Relaxed structures: Sn3Ge5Si4

The amount of Al in Sn3Ge5Si4 was varied, by putting it in place of one Sn atom (next to 3 Ge and 1 Si) in cells of 36 and 24 atoms. In each cell the atoms and the lattice relaxed.

Sn3Ge5Si4 (P3m1), relaxed in rSCAN (VASP):
{"group": "P3m1", "cell": {"a": 4.105, "c": 20.418}, "sites": [["Ge", "1a", 0, 0, 0.1906], ["Ge", "1a", 0, 0, 0.3105], ["Ge", "1a", 0, 0, 0.5292], ["Ge", "1b", "1/3", "2/3", 0.4899], ["Ge", "1b", "1/3", "2/3", 0.6851], ["Si", "1a", 0, 0, 0.6482], ["Si", "1a", 0, 0, 0.9788], ["Si", "1b", "1/3", "2/3", 0.0126], ["Si", "1b", "1/3", "2/3", 0.8037], ["Sn", "1a", 0, 0, 0.8503], ["Sn", "1b", "1/3", "2/3", 0.1411], ["Sn", "1b", "1/3", "2/3", 0.3599]]}

Sn3Ge5Si4 (P3m1), relaxed in LDA (CP2K):
{"group": "P3m1", "cell": {"a": 4.035, "c": 20.062}, "sites": [["Ge", "1a", 0, 0, 0.1906], ["Ge", "1a", 0, 0, 0.3107], ["Ge", "1a", 0, 0, 0.5286], ["Ge", "1b", "1/3", "2/3", 0.4895], ["Ge", "1b", "1/3", "2/3", 0.6849], ["Si", "1a", 0, 0, 0.6479], ["Si", "1a", 0, 0, 0.9788], ["Si", "1b", "1/3", "2/3", 0.0134], ["Si", "1b", "1/3", "2/3", 0.8041], ["Sn", "1a", 0, 0, 0.8504], ["Sn", "1b", "1/3", "2/3", 0.1416], ["Sn", "1b", "1/3", "2/3", 0.3596]]}

Al substituting for Sn (next to 3 Ge and 1 Si) in Sn3Ge5Si4 (P3m1), 11.1% Al, relaxed in r2SCAN (VASP):
{"group": "P31m", "cell": {"a": 7.042, "c": 20.396}, "sites": [["Al", "1a", 0, 0, 0.1384], ["Ge", "1a", 0, 0, 0.4898], ["Ge", "1a", 0, 0, 0.6857], ["Ge", "2b", "1/3", "2/3", 0.489], ["Ge", "2b", "1/3", "2/3", 0.686], ["Ge", "3c", 0, 0.6664, 0.5296], ["Ge", "3c", 0, 0.6677, 0.3072], ["Ge", "3c", 0, 0.6855, 0.1887], ["Si", "1a", 0, 0, 0.017], ["Si", "1a", 0, 0, 0.8041], ["Si", "2b", "1/3", "2/3", 0.0138], ["Si", "2b", "1/3", "2/3", 0.8043], ["Si", "3c", 0, 0.6663, 0.6482], ["Si", "3c", 0, 0.6685, 0.9799], ["Sn", "1a", 0, 0, 0.3605], ["Sn", "2b", "1/3", "2/3", 0.1421], ["Sn", "2b", "1/3", "2/3", 0.3591], ["Sn", "3c", 0, 0.6668, 0.8518]]}

Al substituting for Sn (next to 3 Ge and 1 Si) in Sn3Ge5Si4 (P3m1), 11.1% Al, relaxed in PBEsol (GPAW):
{"group": "P31m", "cell": {"a": 7.038, "c": 20.361}, "sites": [["Al", "1a", 0, 0, 0.1374], ["Ge", "1a", 0, 0, 0.49], ["Ge", "1a", 0, 0, 0.6853], ["Ge", "2b", "1/3", "2/3", 0.4893], ["Ge", "2b", "1/3", "2/3", 0.6854], ["Ge", "3c", 0, 0.6664, 0.5293], ["Ge", "3c", 0, 0.6676, 0.3075], ["Ge", "3c", 0, 0.6857, 0.1885], ["Si", "1a", 0, 0, 0.0161], ["Si", "1a", 0, 0, 0.804], ["Si", "2b", "1/3", "2/3", 0.0139], ["Si", "2b", "1/3", "2/3", 0.804], ["Si", "3c", 0, 0.6664, 0.6484], ["Si", "3c", 0, 0.6681, 0.98], ["Sn", "1a", 0, 0, 0.3609], ["Sn", "2b", "1/3", "2/3", 0.1422], ["Sn", "2b", "1/3", "2/3", 0.3596], ["Sn", "3c", 0, 0.6665, 0.8521]]}

Al substituting for Sn (next to 3 Ge and 1 Si) in Sn3Ge5Si4 (P3m1), 11.1% Al, relaxed in rSCAN (VASP):
{"group": "P31m", "cell": {"a": 7.053, "c": 20.432}, "sites": [["Al", "1a", 0, 0, 0.1384], ["Ge", "1a", 0, 0, 0.4897], ["Ge", "1a", 0, 0, 0.6856], ["Ge", "2b", "1/3", "2/3", 0.4889], ["Ge", "2b", "1/3", "2/3", 0.6859], ["Ge", "3c", 0, 0.6664, 0.5295], ["Ge", "3c", 0, 0.6677, 0.3072], ["Ge", "3c", 0, 0.6856, 0.1887], ["Si", "1a", 0, 0, 0.0172], ["Si", "1a", 0, 0, 0.804], ["Si", "2b", "1/3", "2/3", 0.0138], ["Si", "2b", "1/3", "2/3", 0.8042], ["Si", "3c", 0, 0.6663, 0.6481], ["Si", "3c", 0, 0.6685, 0.9801], ["Sn", "1a", 0, 0, 0.3604], ["Sn", "2b", "1/3", "2/3", 0.1422], ["Sn", "2b", "1/3", "2/3", 0.359], ["Sn", "3c", 0, 0.6668, 0.8519]]}

Al substituting for Sn (next to 3 Ge and 1 Si) in Sn3Ge5Si4 (P3m1), 11.1% Al, relaxed in LDA (CP2K):
{"group": "P31m", "cell": {"a": 6.943, "c": 20.089}, "sites": [["Al", "1a", 0, 0, 0.1384], ["Ge", "1a", 0, 0, 0.4893], ["Ge", "1a", 0, 0, 0.6855], ["Ge", "2b", "1/3", "2/3", 0.4887], ["Ge", "2b", "1/3", "2/3", 0.6856], ["Ge", "3c", 0, 0.6665, 0.5289], ["Ge", "3c", 0, 0.6674, 0.3078], ["Ge", "3c", 0, 0.6852, 0.189], ["Si", "1a", 0, 0, 0.0167], ["Si", "1a", 0, 0, 0.8044], ["Si", "2b", "1/3", "2/3", 0.0145], ["Si", "2b", "1/3", "2/3", 0.8044], ["Si", "3c", 0, 0.6664, 0.6479], ["Si", "3c", 0, 0.6682, 0.9798], ["Sn", "1a", 0, 0, 0.3602], ["Sn", "2b", "1/3", "2/3", 0.1428], ["Sn", "2b", "1/3", "2/3", 0.3591], ["Sn", "3c", 0, 0.6665, 0.8518]]}

Al substituting for Sn (next to 3 Ge and 1 Si) in Sn3Ge5Si4 (P3m1), 16.7% Al, relaxed in r2SCAN (VASP):
24
Lattice="4.0607 0 0 -2.0304 -3.5167 0 0 0 -40.7677" pbc="T T T"
Si 0 0 -40.44
Sn 0 0 -37.827
Si 0 -2.344 -36.816
Ge 0 -2.344 -34.409
Si 0 0 -33.64
Ge 0 0 -31.22
Ge 0 -2.344 -30.404
Sn 0 -2.344 -27.756
Ge 0 0 -26.717
Ge 0 0 -24.287
Sn 0 -2.344 -23.247
Si 0 -2.344 -20.636
Si 0 0 -19.928
Sn 0 0 -17.313
Si 0 -2.344 -16.347
Ge 0 -2.344 -13.93
Si 0 0 -13.163
Ge 0 0 -10.742
Ge 0 -2.344 -9.917
Sn 0 -2.344 -7.269
Ge 0 0 -6.167
Ge 0 0 -3.769
Al 0 -2.344 -2.877
Si 0 -2.344 -0.392

Al substituting for Sn (next to 3 Ge and 1 Si) in Sn3Ge5Si4 (P3m1), 16.7% Al, relaxed in PBEsol (GPAW):
24
Lattice="4.06 0 0 -2.03 -3.5161 0 0 0 -40.6735" pbc="T T T"
Si 0 0 -40.336
Sn 0 0 -37.73
Si 0 -2.344 -36.723
Ge 0 -2.344 -34.311
Si 0 0 -33.554
Ge 0 0 -31.13
Ge 0 -2.344 -30.329
Sn 0 -2.344 -27.689
Ge 0 0 -26.654
Ge 0 0 -24.218
Sn 0 -2.344 -23.184
Si 0 -2.344 -20.583
Si 0 0 -19.889
Sn 0 0 -17.283
Si 0 -2.344 -16.32
Ge 0 -2.344 -13.902
Si 0 0 -13.157
Ge 0 0 -10.734
Ge 0 -2.344 -9.919
Sn 0 -2.344 -7.282
Ge 0 0 -6.169
Ge 0 0 -3.757
Al 0 -2.344 -2.855
Si 0 -2.344 -0.373

Al substituting for Sn (next to 3 Ge and 1 Si) in Sn3Ge5Si4 (P3m1), 16.7% Al, relaxed in rSCAN (VASP):
24
Lattice="4.0669 0 0 -2.0334 -3.522 0 0 0 -40.8398" pbc="T T T"
Si 0 0 -40.516
Sn 0 0 -37.896
Si 0 -2.348 -36.878
Ge 0 -2.348 -34.467
Si 0 0 -33.696
Ge 0 0 -31.272
Ge 0 -2.348 -30.454
Sn 0 -2.348 -27.802
Ge 0 0 -26.764
Ge 0 0 -24.328
Sn 0 -2.348 -23.29
Si 0 -2.348 -20.672
Si 0 0 -19.967
Sn 0 0 -17.345
Si 0 -2.348 -16.376
Ge 0 -2.348 -13.955
Si 0 0 -13.187
Ge 0 0 -10.762
Ge 0 -2.348 -9.935
Sn 0 -2.348 -7.281
Ge 0 0 -6.182
Ge 0 0 -3.778
Al 0 -2.348 -2.88
Si 0 -2.348 -0.395

Al substituting for Sn (next to 3 Ge and 1 Si) in Sn3Ge5Si4 (P3m1), 16.7% Al, relaxed in LDA (CP2K):
24
Lattice="4.0045 0 0 -2.0023 -3.468 0 0 0 -40.1504" pbc="T T T"
Si 0 0 -39.81
Sn 0 0 -37.236
Si 0 -2.312 -36.247
Ge 0 -2.312 -33.865
Si 0 0 -33.107
Ge 0 0 -30.716
Ge 0 -2.312 -29.919
Sn 0 -2.312 -27.316
Ge 0 0 -26.311
Ge 0 0 -23.912
Sn 0 -2.312 -22.907
Si 0 -2.312 -20.338
Si 0 0 -19.638
Sn 0 0 -17.065
Si 0 -2.312 -16.121
Ge 0 -2.312 -13.732
Si 0 0 -12.977
Ge 0 0 -10.585
Ge 0 -2.312 -9.777
Sn 0 -2.312 -7.176
Ge 0 0 -6.104
Ge 0 0 -3.733
Al 0 -2.312 -2.836
Si 0 -2.312 -0.379
